Relaxed structures: BaPdP

One point defect at a time was put into BaPdP: Pd-on-P antisite; Ba vacancy; P interstitial. The perfect cell has 24 atoms. Its lattice was held, and the atoms relaxed.

A neutral Pd-on-P antisite in BaPdP (P213), 24-atom cell, relaxed in r2SCAN:
{"group": "R3", "cell": {"a": 9.334, "c": 22.864}, "sites": [["Ba", "3a", 0, 0, 0.4447], ["Ba", "3a", 0, 0, 0.9409], ["Ba", "9b", 0.082, 0.4096, 0.3535], ["Ba", "9b", 0.0913, 0.4131, 0.8511], ["P", "3a", 0, 0, 0.5857], ["P", "9b", 0.1145, 0.7242, 0.4752], ["P", "9b", 0.1151, 0.7242, 0.9693], ["Pd", "3a", 0, 0, 0.0836], ["Pd", "3a", 0, 0, 0.2972], ["Pd", "3a", 0, 0, 0.801], ["Pd", "9b", 0.0299, 0.6242, 0.7319], ["Pd", "9b", 0.0361, 0.7712, 0.568]]}

A neutral Pd-on-P antisite in BaPdP (P213), 24-atom cell, relaxed in PBEsol:
{"group": "R3", "cell": {"a": 9.221, "c": 22.588}, "sites": [["Ba", "3a", 0, 0, 0.4449], ["Ba", "3a", 0, 0, 0.9417], ["Ba", "9b", 0.0818, 0.4094, 0.3535], ["Ba", "9b", 0.0922, 0.4129, 0.8508], ["P", "3a", 0, 0, 0.586], ["P", "9b", 0.1151, 0.7239, 0.9691], ["P", "9b", 0.1154, 0.7252, 0.4751], ["Pd", "3a", 0, 0, 0.084], ["Pd", "3a", 0, 0, 0.297], ["Pd", "3a", 0, 0, 0.8007], ["Pd", "9b", 0.0301, 0.6231, 0.732], ["Pd", "9b", 0.0369, 0.7717, 0.5681]]}

A neutral Ba vacancy in BaPdP (P213), 24-atom cell, relaxed in r2SCAN:
{"group": "R3", "cell": {"a": 9.334, "c": 22.864}, "sites": [["Ba", "3a", 0, 0, 0.9425], ["Ba", "9b", 0.0072, 0.2608, 0.1835], ["Ba", "9b", 0.0908, 0.3968, 0.3551], ["P", "3a", 0, 0, 0.0812], ["P", "3a", 0, 0, 0.5821], ["P", "9b", 0.1044, 0.7074, 0.4736], ["P", "9b", 0.114, 0.7258, 0.9712], ["Pd", "3a", 0, 0, 0.2987], ["Pd", "3a", 0, 0, 0.8012], ["Pd", "9b", 0.0286, 0.7646, 0.066], ["Pd", "9b", 0.0375, 0.7677, 0.5672]]}

A neutral Ba vacancy in BaPdP (P213), 24-atom cell, relaxed in PBEsol:
{"group": "R3", "cell": {"a": 9.221, "c": 22.588}, "sites": [["Ba", "3a", 0, 0, 0.9429], ["Ba", "9b", 0.0043, 0.2587, 0.1835], ["Ba", "9b", 0.0914, 0.3979, 0.3548], ["P", "3a", 0, 0, 0.0815], ["P", "3a", 0, 0, 0.5819], ["P", "9b", 0.1046, 0.7087, 0.4735], ["P", "9b", 0.1143, 0.7261, 0.9713], ["Pd", "3a", 0, 0, 0.2985], ["Pd", "3a", 0, 0, 0.801], ["Pd", "9b", 0.0298, 0.7651, 0.066], ["Pd", "9b", 0.0377, 0.7678, 0.5673]]}

A neutral P interstitial in BaPdP (P213), 24-atom cell, relaxed in r2SCAN:
25
Lattice="0 -6.6003 6.6003 6.6003 0 6.6003 -6.6003 0 6.6003" pbc="T T T"
Ba 2.667 -0.816 4.025
Pd 0.345 -2.662 5.43
P -1.132 -0.945 5.444
P 1.653 -3.45 7.109
Pd 4.207 -0.545 7.155
Ba 0.786 -6.15 7.33
Pd -2.57 -0.72 7.276
P -4.312 -2.285 7.661
P 2.58 -1.87 8.117
P -2.064 -5.442 8.771
Ba 5.875 -2.616 8.977
Ba -0.554 -2.584 9.106
Pd -3.827 -3.988 9.174
Pd 2.773 -4.07 9.28
Pd -0.564 -5.922 10.478
P -5.437 -4.481 10.776
Ba 2.649 -0.63 10.776
P 1.233 -4.506 11.001
P -1.001 -1.194 11.957
Ba -2.362 -4.091 12.387
Ba 4.135 -4.077 12.408
Pd 0.778 -2.729 12.486
Ba 0.832 -5.893 13.916
P -2.091 -5.564 15.359
Pd -0.57 -6.002 17.08

A neutral P interstitial in BaPdP (P213), 24-atom cell, relaxed in PBEsol:
25
Lattice="0 -6.5206 6.5206 6.5206 0 6.5206 -6.5206 0 6.5206" pbc="T T T"
Ba 2.667 -0.803 3.979
Pd 0.319 -2.525 5.344
P -1.191 -0.869 5.388
P 1.57 -3.485 6.957
Pd 4.14 -0.551 7.056
Pd -2.567 -0.704 7.22
Ba 0.771 -6.14 7.281
P -4.258 -2.288 7.579
P 2.53 -1.894 7.949
P -2.035 -5.381 8.64
Ba 5.819 -2.6 8.869
Ba -0.545 -2.564 8.996
Pd 2.747 -4.002 9.144
Pd -3.776 -3.944 9.103
Pd -0.552 -5.841 10.341
Ba 2.601 -0.618 10.584
P -5.339 -4.39 10.739
P 1.242 -4.462 10.856
P -0.971 -1.195 11.811
Ba -2.324 -4.037 12.275
Ba 4.099 -4.01 12.261
Pd 0.783 -2.71 12.327
Ba 0.824 -5.822 13.733
P -2.041 -5.487 15.196
Pd -0.532 -5.907 16.912
